Relaxed structures: Sr2CuO2Br

Films of Sr2CuO2Br with (11-20) faces were cut to different thicknesses. Each has the bulk's composition, and bare surfaces. The in-plane lattice was held at the bulk's, and all atoms relaxed.

Sr2CuO2Br (R-3m), relaxed in HSE06:
{"group": "R-3m", "cell": {"a": 4.028, "c": 28.674}, "sites": [["Br", "3b", 0, 0, 0.5], ["Cu", "3a", 0, 0, 0], ["O", "6c", 0, 0, 0.0629], ["Sr", "6c", 0, 0, 0.2473]]}

The (11-20) surface of Sr2CuO2Br (R-3m), 4.0 Å film, relaxed in HSE06:
12
Lattice="9.8367 0.0353 0 -1.6737 6.7729 0 0 0 15.0034" pbc="T T F"
Br 4.918 0.018 6.3
Sr 2.242 1.697 6.731
O 7.213 3.282 6.728
Cu -0.837 3.386 6.685
O 0.95 3.526 6.728
Sr 5.921 5.112 6.731
Cu 0 0 8.319
O 1.787 0.139 8.275
Sr 6.758 1.725 8.273
Sr 1.405 5.083 8.273
O 6.376 6.669 8.275
Br 4.082 3.404 8.703

The (11-20) surface of Sr2CuO2Br (R-3m), 4.0 Å film, relaxed in PBEsol:
12
Lattice="9.6425 -0.0001 0 -1.6649 6.7373 0 0 0 15.0034" pbc="T T F"
Br 4.821 0 6.36
Sr 2.184 1.68 6.707
O 7.041 3.196 6.695
Cu -0.832 3.369 6.701
O 0.936 3.541 6.695
Sr 5.793 5.057 6.707
Cu 0 0 8.302
O 1.769 0.172 8.308
Sr 6.626 1.689 8.296
Sr 1.352 5.049 8.296
O 6.209 6.565 8.308
Br 3.989 3.369 8.643

The (11-20) surface of Sr2CuO2Br (R-3m), 4.0 Å film, relaxed in r2SCAN:
12
Lattice="9.7245 -0.0017 0 -1.6801 6.7989 0 0 0 15.0034" pbc="T T F"
Br 4.862 -0.001 6.334
Sr 2.193 1.689 6.701
O 7.11 3.236 6.697
Cu -0.84 3.399 6.692
O 0.934 3.562 6.697
Sr 5.851 5.108 6.701
Cu 0 0 8.312
O 1.774 0.162 8.306
Sr 6.691 1.709 8.302
Sr 1.353 5.089 8.302
O 6.27 6.635 8.306
Br 4.022 3.399 8.669

The (11-20) surface of Sr2CuO2Br (R-3m), 6.0 Å film, relaxed in HSE06:
18
Lattice="9.8367 0.0353 0 -1.6737 6.7729 0 0 0 17.0067" pbc="T T F"
Br 4.918 0.018 6.275
Sr 2.182 1.649 6.589
Cu -0.837 3.386 6.624
Sr 5.981 5.159 6.589
O 7.206 3.323 6.692
O 0.957 3.485 6.692
Cu 0 0 8.503
O 1.768 0.368 8.503
Sr 6.877 1.841 8.503
Br 4.082 3.404 8.503
Sr 1.286 4.967 8.503
O 6.395 6.441 8.503
O 7.206 3.323 10.314
O 0.957 3.485 10.314
Sr 2.182 1.649 10.417
Cu -0.837 3.386 10.383
Sr 5.981 5.159 10.417
Br 4.918 0.018 10.732

The (11-20) surface of Sr2CuO2Br (R-3m), 6.0 Å film, relaxed in PBEsol:
18
Lattice="9.6425 -0.0001 0 -1.6649 6.7373 0 0 0 17.0067" pbc="T T F"
Br 4.821 0 6.343
Sr 2.129 1.646 6.589
Sr 5.849 5.091 6.589
O 7.032 3.23 6.692
Cu -0.832 3.369 6.678
O 0.945 3.507 6.692
Cu 0 0 8.503
O 1.746 0.392 8.503
Sr 6.714 1.762 8.503
Br 3.989 3.369 8.503
Sr 1.263 4.975 8.503
O 6.232 6.345 8.503
O 7.032 3.23 10.314
Cu -0.832 3.369 10.329
O 0.945 3.507 10.314
Sr 2.129 1.646 10.418
Sr 5.849 5.091 10.418
Br 4.821 0 10.663

The (11-20) surface of Sr2CuO2Br (R-3m), 6.0 Å film, relaxed in r2SCAN:
18
Lattice="9.7245 -0.0017 0 -1.6801 6.7989 0 0 0 17.0067" pbc="T T F"
Br 4.862 -0.001 6.313
Sr 2.136 1.658 6.571
Cu -0.84 3.399 6.648
Sr 5.908 5.14 6.571
O 7.103 3.267 6.683
O 0.942 3.53 6.683
Cu 0 0 8.503
O 1.751 0.389 8.503
Sr 6.78 1.782 8.503
Br 4.022 3.399 8.503
Sr 1.264 5.015 8.503
O 6.293 6.408 8.503
O 7.103 3.267 10.324
O 0.942 3.53 10.324
Sr 2.136 1.658 10.435
Cu -0.84 3.399 10.359
Sr 5.908 5.14 10.435
Br 4.862 -0.001 10.693

The (11-20) surface of Sr2CuO2Br (R-3m), 8.0 Å film, relaxed in HSE06:
24
Lattice="9.8367 0.0353 0 -1.6737 6.7729 0 0 0 19.0101" pbc="T T F"
Br 4.918 0.018 6.264
Sr 2.205 1.677 6.629
Cu -0.837 3.386 6.645
Sr 5.958 5.131 6.629
O 7.214 3.301 6.709
O 0.949 3.507 6.709
Sr 6.885 1.773 8.429
Sr 1.278 5.035 8.429
Cu 0 0 8.492
O 1.768 0.389 8.497
Br 4.082 3.404 8.469
O 6.395 6.42 8.497
Br 4.918 0.018 10.541
O 7.232 3.033 10.513
Cu -0.837 3.386 10.518
O 0.931 3.775 10.513
Sr 2.115 1.649 10.581
Sr 6.048 5.16 10.581
O 1.786 0.12 12.301
O 6.377 6.688 12.301
Cu 0 0 12.365
Sr 6.795 1.745 12.381
Sr 1.368 5.063 12.381
Br 4.082 3.404 12.746

The (11-20) surface of Sr2CuO2Br (R-3m), 8.0 Å film, relaxed in PBEsol:
24
Lattice="9.6425 -0.0001 0 -1.6649 6.7373 0 0 0 19.0101" pbc="T T F"
Br 4.821 0 6.348
Sr 2.142 1.66 6.633
Sr 5.836 5.077 6.633
O 7.041 3.215 6.701
Cu -0.832 3.369 6.69
O 0.937 3.522 6.701
Sr 6.728 1.711 8.437
Sr 1.249 5.027 8.437
Cu 0 0 8.517
O 1.747 0.406 8.516
Br 3.989 3.369 8.465
O 6.231 6.331 8.516
Br 4.821 0 10.545
O 7.063 2.963 10.494
Cu -0.832 3.369 10.493
O 0.915 3.774 10.494
Sr 2.082 1.658 10.573
Sr 5.896 5.079 10.573
Cu 0 0 12.32
O 1.77 0.154 12.309
O 6.208 6.584 12.309
Sr 6.668 1.708 12.377
Sr 1.31 5.029 12.377
Br 3.989 3.369 12.662

The (11-20) surface of Sr2CuO2Br (R-3m), 8.0 Å film, relaxed in r2SCAN:
24
Lattice="9.7245 -0.0017 0 -1.6801 6.7989 0 0 0 19.0101" pbc="T T F"
Br 4.862 -0.001 6.298
Sr 2.15 1.671 6.606
Sr 5.894 5.126 6.606
O 7.11 3.253 6.689
Cu -0.84 3.399 6.661
O 0.934 3.544 6.689
Sr 6.793 1.728 8.43
Sr 1.252 5.069 8.43
Cu 0 0 8.501
O 1.752 0.404 8.506
Br 4.022 3.399 8.462
O 6.292 6.393 8.506
Br 4.862 -0.001 10.548
O 7.132 2.994 10.504
Cu -0.84 3.399 10.509
O 0.912 3.803 10.504
Sr 2.092 1.67 10.58
Sr 5.953 5.127 10.58
Cu 0 0 12.349
O 1.774 0.144 12.321
O 6.27 6.653 12.321
Sr 6.735 1.727 12.404
Sr 1.31 5.071 12.404
Br 4.022 3.399 12.712
